Relaxed structures: Li3AsO4

In Li3AsO4, every As atom was replaced by P, V, Sb or Bi. Each began in the structure of Li3AsO4, and the atoms and the lattice relaxed within its symmetry.

Li3AsO4 (Pmn21), relaxed in PBEsol (ABINIT) (doubtful):
{"group": "Pmn2_1", "cell": {"a": 6.259, "b": 5.377, "c": 4.949}, "sites": [["As", "2a", 0, 0.1704, 0.9975], ["Li", "2a", 0, 0.8353, 0.5051], ["Li", "4b", 0.2478, 0.6693, 0.005], ["O", "2a", 0, 0.1756, 0.6535], ["O", "2a", 0, 0.8707, 0.1074], ["O", "4b", 0.2228, 0.3202, 0.1099]]}

Li3AsO4 (Pmn21), relaxed in RPBE (SIESTA):
{"group": "Pmn2_1", "cell": {"a": 6.489, "b": 5.577, "c": 5.149}, "sites": [["As", "2a", 0, 0.1728, 0.9973], ["Li", "2a", 0, 0.8422, 0.5048], ["Li", "4b", 0.2479, 0.6717, 0.0052], ["O", "2a", 0, 0.179, 0.6567], ["O", "2a", 0, 0.8745, 0.1062], ["O", "4b", 0.2221, 0.321, 0.1089]]}

Li3PO4 (Pmn21), relaxed in RPBE (SIESTA):
{"group": "Pmn2_1", "cell": {"a": 6.266, "b": 5.369, "c": 5.005}, "sites": [["Li", "2a", 0, 0.8489, 0.5049], ["Li", "4b", 0.2471, 0.6754, 0.0042], ["O", "2a", 0, 0.1836, 0.6818], ["O", "2a", 0, 0.8985, 0.0972], ["O", "4b", 0.2069, 0.3151, 0.1021], ["P", "2a", 0, 0.1775, 0.9968]]}

Li3VO4 (Pmn21), relaxed in RPBE (SIESTA):
{"group": "Pmn2_1", "cell": {"a": 6.482, "b": 5.598, "c": 5.102}, "sites": [["Li", "2a", 0, 0.8388, 0.5079], ["Li", "4b", 0.2476, 0.6696, 0.0074], ["O", "2a", 0, 0.1752, 0.6577], ["O", "2a", 0, 0.876, 0.1038], ["O", "4b", 0.2211, 0.3183, 0.1057], ["V", "2a", 0, 0.1713, 0.9976]]}

Li3SbO4 (Pmn21), relaxed in PBEsol (ABINIT):
{"group": "Pmn2_1", "cell": {"a": 6.456, "b": 5.571, "c": 5.055}, "sites": [["Li", "2a", 0, 0.8204, 0.5043], ["Li", "4b", 0.2489, 0.6618, 0.0054], ["O", "2a", 0, 0.1673, 0.6235], ["O", "2a", 0, 0.8403, 0.1172], ["O", "4b", 0.2395, 0.3271, 0.1186], ["Sb", "2a", 0, 0.1628, 0.0001]]}

Li3SbO4 (Pmn21), relaxed in RPBE (SIESTA):
{"group": "Pmn2_1", "cell": {"a": 6.691, "b": 5.774, "c": 5.289}, "sites": [["Li", "2a", 0, 0.8272, 0.5036], ["Li", "4b", 0.2492, 0.6646, 0.005], ["O", "2a", 0, 0.1705, 0.6299], ["O", "2a", 0, 0.8465, 0.1161], ["O", "4b", 0.2378, 0.3268, 0.1174], ["Sb", "2a", 0, 0.1655, 0.9988]]}

Li3BiO4 (Pmn21), relaxed in PBEsol (ABINIT):
{"group": "Pmn2_1", "cell": {"a": 6.551, "b": 5.658, "c": 5.139}, "sites": [["Bi", "2a", 0, 0.1595, 0.001], ["Li", "2a", 0, 0.8159, 0.5032], ["Li", "4b", 0.2499, 0.3411, 0.5047], ["O", "2a", 0, 0.1642, 0.6057], ["O", "2a", 0, 0.8219, 0.1233], ["O", "4b", 0.2499, 0.6673, 0.6253]]}

Li3BiO4 (Pmn21), relaxed in RPBE (SIESTA):
{"group": "Pmn2_1", "cell": {"a": 6.799, "b": 5.869, "c": 5.39}, "sites": [["Bi", "2a", 0, 0.1623, 0.9991], ["Li", "2a", 0, 0.8213, 0.5022], ["Li", "4b", 0.2496, 0.3385, 0.504], ["O", "2a", 0, 0.1671, 0.6118], ["O", "2a", 0, 0.8278, 0.1228], ["O", "4b", 0.2487, 0.3324, 0.1246]]}

Li3SbO4 (Pmn21), held on the lattice of Li3AsO4, relaxed in PBEsol (ABINIT):
{"group": "Pmn2_1", "cell": {"a": 6.26, "b": 5.377, "c": 4.949}, "sites": [["Li", "2a", 0, 0.8164, 0.5029], ["Li", "4b", 0.2495, 0.3405, 0.5047], ["O", "2a", 0, 0.1645, 0.6163], ["O", "2a", 0, 0.8284, 0.1201], ["O", "4b", 0.2444, 0.3282, 0.1227], ["Sb", "2a", 0, 0.1596, 0.9991]]}

Li3SbO4 (Pmn21), held on the lattice of Li3AsO4, relaxed in RPBE (SIESTA):
{"group": "Pmn2_1", "cell": {"a": 6.488, "b": 5.577, "c": 5.149}, "sites": [["Li", "2a", 0, 0.8217, 0.5029], ["Li", "4b", 0.2499, 0.3382, 0.5047], ["O", "2a", 0, 0.1676, 0.6215], ["O", "2a", 0, 0.8348, 0.119], ["O", "4b", 0.2427, 0.3281, 0.1211], ["Sb", "2a", 0, 0.1623, 0.9984]]}
